Magnetic moments of Cs3FeCo2F9 (P63/mmc)

The starting structure is that of RbCoF3 (P63/mmc), with the Co on one of its sites replaced by Fe, and Rb replaced by Cs.

VASP relaxed the atoms and the lattice in PBE+U, with PBE PAW potentials (F, Fe_pv, Co, Cs_sv), a 520 eV cutoff, Gaussian smearing of 0.05 eV, U = 5.3 eV on Fe d, U = 3.32 eV on Co d and 4×4×2 k-points along the computed cell's own vectors. r2SCAN was run once at that geometry, with no U, from the same starting spins. The spins are collinear and spin–orbit coupling is left out, so no moment has an orbital part. An atom's moment is the part within a sphere round it, so the atoms' moments needn't add up to the cell's. In a test, such moments on V to Ni lay typically 0.2 to 0.4 μB from measured ordered moments. In a test, a search of spin orders like the one below ended with antiparallel spins for three in four known antiferromagnets, and with parallel ones for seven in eight ferromagnets.

Computing times, on virtual CPUs of a shared server
Method | k-points | Work | Runs | Total CPU time
PBE+U (VASP) | 4×4×2 | 1 cell of 30 atoms, relaxed | 4 | 5 h
r2SCAN (VASP) | 4×4×2 | 1 cell of 30 atoms, fixed geometry | 1 | 12 h
A total includes any relaxation, mostly from another method's geometry, and further runs for band edges, spin states, other properties or references, whose cells and meshes can differ.

The PBE+U formation energy is against the pure elements, each relaxed by the same method but with no U on Fe or Co. It includes the fitted corrections of Wang et al. (2021) that the Materials Project uses: −0.462 eV for each F, −2.256 eV for each Fe and −1.638 eV for each Co. In a test on known compounds, such values lay typically 0.05 eV per atom from measured enthalpies, and over 0.18 in one case of ten. It doesn't show whether the crystal is stable against other compounds.

Property | Method and value
Net spin moment of the 30-atom cell | PBE+U gives 20.00 μB, r2SCAN gives 20.00 μB
Formation energy | PBE+U gives −2.674 eV/atom
Volume | PBE+U gives 16.67 Å³ per atom

In PBE+U the state given has parallel spins, and a gap at the computed k-points. Its spins started with sizes of 5 μB on Fe and 4 μB on Co. The crystal was first relaxed from a start with parallel spins, and two other patterns of signs were then tried at that geometry. The first state is the one given. The nearest other had antiparallel spins that don't cancel, with a net moment of 11.23 μB for this cell, and lay 494 meV per atom of Co or Fe above it. An order that wasn't tried may lie lower. The relaxation kept the symmetry of the atoms and their starting spins. Any distortions of under 0.02 Å were then averaged out.

The crystal is hexagonal (P63/mmc). Its 30-atom cell in POSCAR format:
Cs3FeCo2F9
1.0
6.2352 0 0
-3.1176 5.3999 0
0 0 14.8537
F Fe Co Cs
18 2 4 6
Direct
0.5255 0.4745 0.25
0.4745 0.949 0.75
0.1684 0.8316 0.9214
0.8316 0.1684 0.4214
0.3368 0.1684 0.0786
0.6632 0.8316 0.9214
0.6632 0.8316 0.5786
0.1684 0.8316 0.5786
0.8316 0.6632 0.4214
0.4745 0.5255 0.75
0.8316 0.6632 0.0786
0.1684 0.3368 0.9214
0.949 0.4745 0.25
0.051 0.5255 0.75
0.3368 0.1684 0.4214
0.5255 0.051 0.25
0.8316 0.1684 0.0786
0.1684 0.3368 0.5786
0 0 0.5
0 0 0
0.6667 0.3333 0.1522
0.3333 0.6667 0.6522
0.3333 0.6667 0.8478
0.6667 0.3333 0.3478
0 0 0.25
0.3333 0.6667 0.4019
0.6667 0.3333 0.9019
0.3333 0.6667 0.0981
0.6667 0.3333 0.5981
0 0 0.75

Spin moments in μB, in the same order of atoms:
PBE+U: 0.06 0.06 0.04 0.04 0.04 0.04 0.04 0.04 0.04 0.06 0.04 0.04 0.06 0.06 0.04 0.06 0.04 0.04 3.81 3.81 2.80 2.80 2.80 2.80 0.00 0.00 0.00 0.00 0.00 0.00
r2SCAN: 0.07 0.07 0.06 0.06 0.06 0.06 0.06 0.06 0.06 0.07 0.06 0.06 0.07 0.07 0.06 0.07 0.06 0.06 3.75 3.75 2.76 2.76 2.76 2.76 0.00 0.00 0.00 0.00 0.00 0.00